Relaxed structures: MgCdZn4O6

One point defect at a time was put into MgCdZn4O6: Zn vacancy (site 1 of 4); Cd-on-Zn antisite (site 2 of 4); Zn vacancy (site 3 of 4). The perfect cell has 36 atoms. Its lattice was held, and the atoms relaxed.

MgCdZn4O6 (Cm), relaxed in PBE:
{"group": "Cm", "cell": {"a": 12.205, "b": 3.335, "c": 7.907, "beta": 104.38}, "sites": [["Cd", "2a", 0.3858, 0.5, 0.7744], ["Mg", "2a", 0.0605, 0.5, 0.1156], ["O", "2a", 0.0954, 0, 0.5698], ["O", "2a", 0.1478, 0, 0.185], ["O", "2a", 0.2534, 0.5, 0.92], ["O", "2a", 0.3123, 0.5, 0.491], ["O", "2a", 0.4314, 0, 0.2343], ["O", "2a", 0.4998, 0, 0.8614], ["Zn", "2a", 0.1128, 0.5, 0.7214], ["Zn", "2a", 0.2187, 0, 0.438], ["Zn", "2a", 0.276, 0, 0.0676], ["Zn", "2a", 0.4455, 0.5, 0.3821]]}

A neutral Zn vacancy (site 1 of 4) in MgCdZn4O6 (Cm), 36-atom cell, spin-polarized, relaxed in PBE:
35
Lattice="6.1023 -5.0018 0.0168 6.1023 5.0018 0.0168 -1.9851 0 7.6536" pbc="T T T"
Zn 3.26 0 0.528
Zn 9.345 -1.638 0.564
Zn 9.345 1.638 0.564
Mg 6.625 -3.337 0.896
Mg 6.604 0 0.903
Mg 6.625 3.337 0.896
O 7.55 -1.663 1.424
O 1.462 0 1.424
O 7.55 1.663 1.424
O 4.807 -3.119 1.635
O 4.807 3.119 1.635
O 4.791 0 1.828
Zn 4.661 -1.697 2.93
Zn 4.661 1.697 2.93
Zn 7.868 -1.684 3.368
Zn 1.808 0 3.35
Zn 7.868 1.684 3.368
O 2.838 -1.685 3.768
O 2.838 1.685 3.768
O 8.608 0 3.927
O 6.082 -1.696 4.386
O 6.082 1.696 4.386
O 0.343 0 4.619
Zn 6.058 0 5.521
Zn 6.063 -3.339 5.551
Zn 6.063 3.339 5.551
Cd 3.168 -1.674 5.94
Cd 9.304 0 5.929
Cd 3.168 1.674 5.94
O 4.41 -3.337 6.593
O 4.389 0 6.6
O 4.41 3.337 6.593
O 1.266 -1.676 7.073
O 7.366 0 7.056
O 1.266 1.676 7.073

A neutral Cd-on-Zn antisite (site 2 of 4) in MgCdZn4O6 (Cm), 36-atom cell, relaxed in PBE:
36
Lattice="6.1023 -5.0018 0.0168 6.1023 5.0018 0.0168 -1.9851 0 7.6536" pbc="T T T"
Zn 3.242 0 0.538
Zn 9.345 -1.679 0.569
Zn 9.345 1.679 0.569
Mg 6.616 -3.336 0.899
Mg 6.616 3.336 0.899
Mg 6.582 0 0.952
O 7.539 -1.665 1.425
O 1.438 0 1.422
O 7.539 1.665 1.425
O 4.809 -3.342 1.804
O 4.781 0 1.845
O 4.809 3.342 1.804
Zn 4.674 -1.691 2.923
Zn 10.79 0 2.948
Zn 4.674 1.691 2.923
Zn 7.932 -1.693 3.349
Zn 7.932 1.693 3.349
Zn 1.805 0 3.356
O 2.855 -1.656 3.771
O 8.93 0 3.78
O 2.855 1.656 3.771
O 6.158 -1.819 4.282
O 6.158 1.819 4.282
O 0.037 0 4.351
Zn 6.045 -3.371 5.543
Cd 6.048 0 5.517
Zn 6.045 3.371 5.543
Cd 3.126 -1.698 5.946
Cd 9.306 0 5.944
Cd 3.126 1.698 5.946
O 4.396 -3.326 6.607
O 4.396 3.326 6.607
O 4.229 0 6.701
O 1.238 -1.667 7.067
O 1.238 1.667 7.067
O 7.487 0 7.176

A neutral Zn vacancy (site 3 of 4) in MgCdZn4O6 (Cm), 36-atom cell, spin-polarized, relaxed in PBE:
35
Lattice="6.1023 -5.0018 0.0168 6.1023 5.0018 0.0168 -1.9851 0 7.6536" pbc="T T T"
Zn 3.257 -0.013 0.507
Zn 9.359 1.681 0.524
Zn 9.324 -1.667 0.605
Mg 6.618 -3.351 0.946
Mg 6.618 0.017 0.946
Mg 6.626 3.335 0.88
O 7.536 -1.667 1.268
O 1.457 -0.02 1.409
O 7.559 1.687 1.426
O 4.802 -3.324 1.805
O 4.802 -0.011 1.805
O 4.82 3.335 1.798
Zn 4.67 -1.667 2.946
Zn 10.782 0.001 2.95
Zn 4.68 1.666 2.933
Zn 1.795 0.005 3.348
Zn 7.897 1.663 3.365
O 2.785 -1.667 3.762
O 9.056 0.195 3.81
O 2.954 1.472 3.793
O 0.045 0.003 4.362
O 6.148 1.664 4.379
O 5.782 -1.667 4.566
Zn 6.084 3.335 5.534
Zn 6.018 -3.343 5.564
Zn 6.018 0.009 5.564
Cd 3.286 -1.667 5.91
Cd 9.238 -0.047 5.912
Cd 3.136 1.715 5.895
O 4.358 -3.413 6.65
O 4.358 0.079 6.65
O 4.409 3.335 6.587
O 1.325 -1.667 7.011
O 1.268 1.671 7.049
O 7.37 -0.004 7.066
